Relaxed structures: TlSe

The crystal structure of TlSe was changed from I4/mcm to wurtzite, rocksalt or NiAs type. The composition was held, and the atoms and the lattice relaxed within each structure's symmetry.

TlSe (I4/mcm), relaxed in PBE (GPAW):
{"group": "I4/mcm", "cell": {"a": 8.236, "c": 7.13}, "sites": [["Se", "8h", 0.1767, 0.3233, 0], ["Tl", "4a", 0, 0, 0.25], ["Tl", "4b", 0, 0.5, 0.25]]}

TlSe (P63/mmc), started as wurtzite, relaxed in r2SCAN (VASP):
{"group": "P6_3/mmc", "cell": {"a": 5.146, "c": 5.823}, "sites": [["Se", "2c", "1/3", "2/3", 0.25], ["Tl", "2d", "1/3", "2/3", 0.75]]}

TlSe (P63/mmc), started as wurtzite, relaxed in LDA (Quantum ESPRESSO):
{"group": "P6_3/mmc", "cell": {"a": 4.981, "c": 5.737}, "sites": [["Se", "2c", "1/3", "2/3", 0.25], ["Tl", "2d", "1/3", "2/3", 0.75]]}

TlSe (Fm-3m), relaxed in r2SCAN (VASP):
{"group": "Fm-3m", "cell": {"a": 6.014}, "sites": [["Se", "4b", 0, 0, 0.5], ["Tl", "4a", 0, 0, 0]]}

TlSe (Fm-3m), relaxed in PBE (GPAW):
{"group": "Fm-3m", "cell": {"a": 6.062}, "sites": [["Se", "4b", 0, 0, 0.5], ["Tl", "4a", 0, 0, 0]]}

TlSe (Fm-3m), relaxed in LDA (Quantum ESPRESSO):
{"group": "Fm-3m", "cell": {"a": 5.867}, "sites": [["Se", "4b", 0, 0, 0.5], ["Tl", "4a", 0, 0, 0]]}

TlSe (P63/mmc), started as NiAs type, unstable to distortion according to a learned potential, relaxed in r2SCAN (VASP):
{"group": "P6_3/mmc", "cell": {"a": 4.148, "c": 7.387}, "sites": [["Se", "2c", "1/3", "2/3", 0.25], ["Tl", "2a", 0, 0, 0]]}

TlSe (P63/mmc), started as NiAs type, unstable to distortion according to a learned potential, relaxed in PBE (GPAW):
{"group": "P6_3/mmc", "cell": {"a": 4.188, "c": 7.429}, "sites": [["Se", "2c", "1/3", "2/3", 0.25], ["Tl", "2a", 0, 0, 0]]}

TlSe (P63/mmc), started as NiAs type, unstable to distortion according to a learned potential, relaxed in LDA (Quantum ESPRESSO):
{"group": "P6_3/mmc", "cell": {"a": 4.034, "c": 7.247}, "sites": [["Se", "2c", "1/3", "2/3", 0.25], ["Tl", "2a", 0, 0, 0]]}
